Crystal record: Ag2NiAu9 (C2/m)

Ag2NiAu9 was built from Ag2CuIn9 (C2/m; itself made from AgIn3 by substitution) by replacing In by Au, then replacing Cu by Ni.

Method
PBEsol: plane-wave DFT (our DFT code), gave the structure
HSE06: hybrid DFT (our DFT code), at the PBEsol geometry
MACE-MPA-0: machine-learned potential, relaxed for itself
HISS: hybrid DFT (our DFT code), at the PBEsol geometry

Computing times, on virtual CPUs of a shared AMD EPYC server
Method | k-points | One run
PBEsol (our DFT code) | 6×6×6 | 1.9 min on 1 CPU
r2SCAN (GPAW) | 6×6×6 | not given
mBEEF (VASP) | 6×6×6 | not given
HISS (our DFT code) | 6×6×6 | 1.8 min on 12 CPUs
HSE06 (our DFT code) | 6×6×6 | 2.3 min on 12 CPUs
MACE-MPA-0 | n/a | 1 s on 1 CPU
One run is the wall time to compute the 12-atom cell from scratch, at fixed geometry with those k-points, plus any analysis of its bands, orbitals and charges, which differs between methods.

The properties listed below are for a state with no moment on Ni. HSE06 tends to make a metal's bands too wide and its moments too large, so a GGA is often nearer to measurement. HISS tends to make a metal's bands too wide and its moments too large, so a GGA is often nearer to measurement. HISS is a doubly range-separated hybrid on PBE, with exact exchange only at middle range. The density of states is a broadened average over interpolated bands, and can be 20% or more from the value at the Fermi level itself.

Structure
Monoclinic, C2/m (No. 12), with a = 13.966 Å, b = 5.675 Å, c = 4.965 Å, β = 90.3°
Ni 2b (0, 1/2, 0)
Ag 4i (0.1688, 0, 0.338)
Au 8j (0.3369, 0.247, 0.165), 4i (0.6649, 0, 0.324), 4h (0, 0.255, 1/2), 2a (0, 0, 0)

Properties
Property | Method and value
Formation energy (eV/atom) | PBEsol gives −0.001, MACE-MPA-0 gives 0.006
Volume per atom (Å³) | PBEsol gives 16.40, MACE-MPA-0 gives 17.46
Bulk modulus (GPa) | MACE-MPA-0 gives 126
Density of states within 0.4 eV of E_F (states/eV per atom) | PBEsol gives 0.43, HSE06 gives 0.29, HISS gives 0.27

It has no band gap in PBEsol. It has none in HISS or HSE06 either. The force field EAM disagrees on the bulk modulus, giving 160 GPa.

Stability
At 0 K, MACE-MPA-0 finds no imaginary vibration in a supercell of 24 atoms.